Relaxed structures: LiFeP

In LiFeP, one P atom in 8 was replaced by Cl, As or Sb. All runs used one cell of 24 atoms, in which the atoms and the lattice relaxed.

LiFeP (P4/nmm), relaxed in PBEsol (Quantum ESPRESSO):
{"group": "P4/nmm", "origin": 2, "cell": {"a": 3.647, "c": 5.827}, "sites": [["Fe", "2a", 0.25, 0.75, 0], ["Li", "2c", 0.25, 0.25, 0.346], ["P", "2c", 0.25, 0.25, 0.7932]]}

Cl substituting for P in LiFeP (P4/nmm), 1 in 8, relaxed in PBEsol (Quantum ESPRESSO):
{"group": "I4mm", "cell": {"a": 7.316, "c": 11.559}, "sites": [["Cl", "2a", 0, 0, 0.3979], ["Fe", "8d", 0, 0.248, 0.4972], ["Fe", "8d", 0, 0.2524, 0.0025], ["Li", "2a", 0, 0, 0.1685], ["Li", "2a", 0, 0, 0.6736], ["Li", "4b", 0, 0.5, 0.1726], ["Li", "8c", 0.2328, 0.2328, 0.8267], ["P", "2a", 0, 0, 0.9018], ["P", "4b", 0, 0.5, 0.3955], ["P", "8c", 0.2488, 0.2488, 0.6041]]}

As substituting for P in LiFeP (P4/nmm), 1 in 8, relaxed in PBEsol (Quantum ESPRESSO):
{"group": "I4mm", "cell": {"a": 7.315, "c": 11.717}, "sites": [["As", "2a", 0, 0, 0.3831], ["Fe", "8d", 0, 0.2504, 0.0012], ["Fe", "8d", 0, 0.2521, 0.5016], ["Li", "2a", 0, 0, 0.1655], ["Li", "2a", 0, 0, 0.673], ["Li", "4b", 0, 0.5, 0.1744], ["Li", "8c", 0.2441, 0.2441, 0.8275], ["P", "2a", 0, 0, 0.8988], ["P", "4b", 0, 0.5, 0.3979], ["P", "8c", 0.2496, 0.2496, 0.6035]]}

Sb substituting for P in LiFeP (P4/nmm), 1 in 8, relaxed in PBEsol (Quantum ESPRESSO):
{"group": "I4mm", "cell": {"a": 7.362, "c": 11.843}, "sites": [["Fe", "8d", 0, 0.251, 0.0024], ["Fe", "8d", 0, 0.2559, 0.5044], ["Li", "2a", 0, 0, 0.1526], ["Li", "2a", 0, 0, 0.6711], ["Li", "4b", 0, 0.5, 0.1763], ["Li", "8c", 0.2346, 0.2346, 0.8282], ["P", "2a", 0, 0, 0.9025], ["P", "4b", 0, 0.5, 0.4002], ["P", "8c", 0.2497, 0.2497, 0.6029], ["Sb", "2a", 0, 0, 0.3697]]}
